Relaxed structures: Ge7Si5

In Ge7Si5, one Ge atom in 21 (site 4 of 7) was replaced by In or Bi. All runs used one cell of 36 atoms, in which the atoms and the lattice relaxed.

Ge7Si5 (Cm), relaxed in r2SCAN (VASP):
{"group": "Cm", "cell": {"a": 14.615, "b": 3.921, "c": 9.38, "beta": 105.95}, "sites": [["Ge", "2a", 0.1305, 0.5, 0.7037], ["Ge", "2a", 0.2552, 0.5, 0.573], ["Ge", "2a", 0.2956, 0, 0.0331], ["Ge", "2a", 0.3668, 0, 0.3008], ["Ge", "2a", 0.4116, 0.5, 0.7542], ["Ge", "2a", 0.4256, 0, 0.9128], ["Ge", "2a", 0.4686, 0.5, 0.3682], ["Si", "2a", 0.0355, 0, 0.6311], ["Si", "2a", 0.0786, 0.5, 0.0937], ["Si", "2a", 0.0923, 0, 0.2411], ["Si", "2a", 0.1988, 0.5, 0.967], ["Si", "2a", 0.2408, 0, 0.4212]]}

In substituting for Ge (site 4 of 7) in Ge7Si5 (Cm), 1 in 21, relaxed in r2SCAN (VASP):
36
Lattice="2.583 0 -9.0724 -7.3457 5.8963 -0.0056 7.3457 5.8963 0.0056" pbc="T T T"
Ge 6.843 3.937 -8.755
Ge -0.497 5.896 -8.776
Ge 6.843 7.855 -8.755
Si 3.494 1.969 -8.223
Si 3.483 5.896 -8.182
Si 3.494 9.823 -8.223
Si 3.314 3.927 -6.865
Si -4.026 5.896 -6.89
Si 3.314 7.866 -6.865
Ge -0.136 1.983 -6.367
Ge -0.136 9.809 -6.367
Ge -0.145 5.896 -6.341
Ge 1.169 3.915 -5.731
Ge 8.516 5.896 -5.73
Ge 1.169 7.877 -5.731
Si 5.068 3.934 -5.27
Si -2.312 5.896 -5.253
Si 5.068 7.859 -5.27
Ge -2.508 3.918 -3.881
Ge 4.941 5.896 -3.916
Ge -2.508 7.874 -3.881
Si 1.4 3.838 -3.374
Si -5.846 5.896 -3.355
Si 1.4 7.954 -3.374
Ge 2.679 1.955 -2.69
In 2.689 5.896 -2.676
Ge 2.679 9.838 -2.69
Ge -0.695 3.907 -2.235
Ge 6.716 5.896 -2.248
Ge -0.695 7.886 -2.235
Ge -0.879 1.948 -0.787
Ge -0.856 5.896 -0.795
Ge -0.879 9.845 -0.787
Si -4.338 3.925 -0.306
Si -4.338 7.867 -0.306
Si 3.003 5.896 -0.175

In substituting for Ge (site 4 of 7) in Ge7Si5 (Cm), 1 in 21, relaxed in PBEsol (GPAW):
36
Lattice="2.5834 0 -9.078 -7.3449 5.9125 -0.005 7.3449 5.9125 0.005" pbc="T T T"
Ge 6.842 3.947 -8.762
Ge -0.496 5.913 -8.778
Ge 6.842 7.878 -8.762
Si 3.494 1.974 -8.227
Si 3.481 5.913 -8.185
Si 3.494 9.851 -8.227
Si 3.318 3.937 -6.873
Si -4.021 5.913 -6.898
Si 3.318 7.888 -6.873
Ge -0.132 1.987 -6.37
Ge -0.132 9.838 -6.37
Ge -0.141 5.913 -6.343
Ge 1.173 3.927 -5.736
Ge 8.517 5.913 -5.736
Ge 1.173 7.898 -5.736
Si 5.066 3.945 -5.274
Si -2.313 5.913 -5.256
Si 5.066 7.88 -5.274
Ge -2.509 3.929 -3.885
Ge 4.928 5.913 -3.917
Ge -2.509 7.896 -3.885
Si 1.409 3.857 -3.37
Si -5.841 5.913 -3.358
Si 1.409 7.969 -3.37
Ge 2.677 1.96 -2.691
In 2.685 5.913 -2.677
Ge 2.677 9.865 -2.691
Ge 6.714 5.913 -2.251
Ge -0.695 3.918 -2.234
Ge -0.695 7.907 -2.234
Ge -0.879 1.953 -0.79
Ge -0.856 5.913 -0.798
Ge -0.879 9.872 -0.79
Si -4.339 3.938 -0.303
Si -4.339 7.887 -0.303
Si 2.996 5.913 -0.179

Bi substituting for Ge (site 4 of 7) in Ge7Si5 (Cm), 1 in 21, relaxed in r2SCAN (VASP):
36
Lattice="2.5728 0 -9.0635 -7.3368 5.9546 -0.0112 7.3368 5.9546 0.0112" pbc="T T T"
Ge -0.514 5.955 -8.763
Ge 6.832 3.947 -8.739
Ge 6.832 7.962 -8.739
Si 3.482 1.982 -8.201
Si 3.458 5.955 -8.154
Si 3.482 9.928 -8.201
Si 3.302 3.958 -6.871
Si -4.029 5.955 -6.89
Si 3.302 7.951 -6.871
Ge -0.139 1.995 -6.349
Ge -0.158 5.955 -6.332
Ge -0.139 9.914 -6.349
Ge 1.154 3.962 -5.755
Ge 1.154 7.947 -5.755
Ge 8.497 5.955 -5.721
Si 5.037 3.936 -5.278
Si -2.328 5.955 -5.255
Si 5.037 7.973 -5.278
Ge 5.057 5.955 -3.993
Ge -2.506 3.97 -3.896
Ge -2.506 7.939 -3.896
Si 1.36 3.781 -3.398
Si -5.836 5.955 -3.363
Si 1.36 8.128 -3.398
Ge 2.687 1.95 -2.678
Bi 2.685 5.955 -2.685
Ge 2.687 9.959 -2.678
Ge -0.714 3.945 -2.219
Ge 6.725 5.955 -2.203
Ge -0.714 7.964 -2.219
Ge -0.871 1.973 -0.786
Ge -0.853 5.955 -0.799
Ge -0.871 9.936 -0.786
Si -4.336 3.975 -0.296
Si -4.336 7.934 -0.296
Si 3.033 5.955 -0.056

Bi substituting for Ge (site 4 of 7) in Ge7Si5 (Cm), 1 in 21, relaxed in PBEsol (GPAW):
36
Lattice="2.5559 0 -9.08 -7.3331 5.9636 -0.024 7.3331 5.9636 0.024" pbc="T T T"
Ge -0.532 5.964 -8.779
Ge 6.811 3.95 -8.746
Ge 6.811 7.977 -8.746
Si 3.463 1.985 -8.21
Si 3.436 5.964 -8.171
Si 3.463 9.942 -8.21
Si 3.293 3.964 -6.889
Si -4.034 5.964 -6.918
Si 3.293 7.963 -6.889
Ge -0.148 1.995 -6.364
Ge -0.148 9.932 -6.364
Ge -0.169 5.964 -6.346
Ge 1.143 3.969 -5.771
Ge 1.143 7.958 -5.771
Ge 8.484 5.964 -5.719
Si 5.018 3.94 -5.281
Si -2.343 5.964 -5.27
Si 5.018 7.988 -5.281
Ge 5.055 5.964 -3.995
Ge -2.511 3.979 -3.905
Ge -2.511 7.949 -3.905
Si 1.36 3.793 -3.407
Si -5.837 5.964 -3.385
Si 1.36 8.134 -3.407
Ge 2.68 1.954 -2.672
Bi 2.685 5.964 -2.689
Ge 2.68 9.974 -2.672
Ge -0.719 3.958 -2.223
Ge 6.716 5.964 -2.192
Ge -0.719 7.97 -2.223
Ge -0.868 1.981 -0.788
Ge -0.855 5.964 -0.8
Ge -0.868 9.947 -0.788
Si -4.337 3.981 -0.301
Si -4.337 7.946 -0.301
Si 3.029 5.964 -0.061
